Relaxed structures: HfZr2MoF12

In HfZr2MoF12, every Mo atom was replaced by Cr or W. Each began in the structure of HfZr2MoF12, and the atoms and the lattice relaxed within its symmetry.

HfZr2MoF12 (R-3m), unstable to distortion according to a learned potential, relaxed in PBEsol (VASP):
{"group": "R-3m", "cell": {"a": 5.941, "c": 27.691}, "sites": [["F", "18h", 0.0014, 0.5007, 0.8753], ["F", "18h", 0.0055, 0.5028, 0.6261], ["Hf", "3a", 0, 0, 0], ["Mo", "3b", 0, 0, 0.5], ["Zr", "6c", 0, 0, 0.247]]}

HfZr2WF12 (R-3m), relaxed in PBEsol (VASP):
{"group": "R-3m", "cell": {"a": 6.151, "c": 25.277}, "sites": [["F", "18h", 0.0053, 0.5027, 0.8719], ["F", "18h", 0.0088, 0.5044, 0.6245], ["Hf", "3a", 0, 0, 0], ["W", "3b", 0, 0, 0.5], ["Zr", "6c", 0, 0, 0.246]]}

HfZr2CrF12 (R-3m), held on the lattice of HfZr2MoF12, spin-polarized, relaxed in PBEsol (VASP):
{"group": "R-3m", "cell": {"a": 5.941, "c": 27.691}, "sites": [["Cr", "3b", 0, 0, 0.5], ["F", "18h", 0, 0.5, 0.8785], ["F", "18h", 0.0003, 0.5002, 0.6271], ["Hf", "3a", 0, 0, 0], ["Zr", "6c", 0, 0, 0.2482]]}
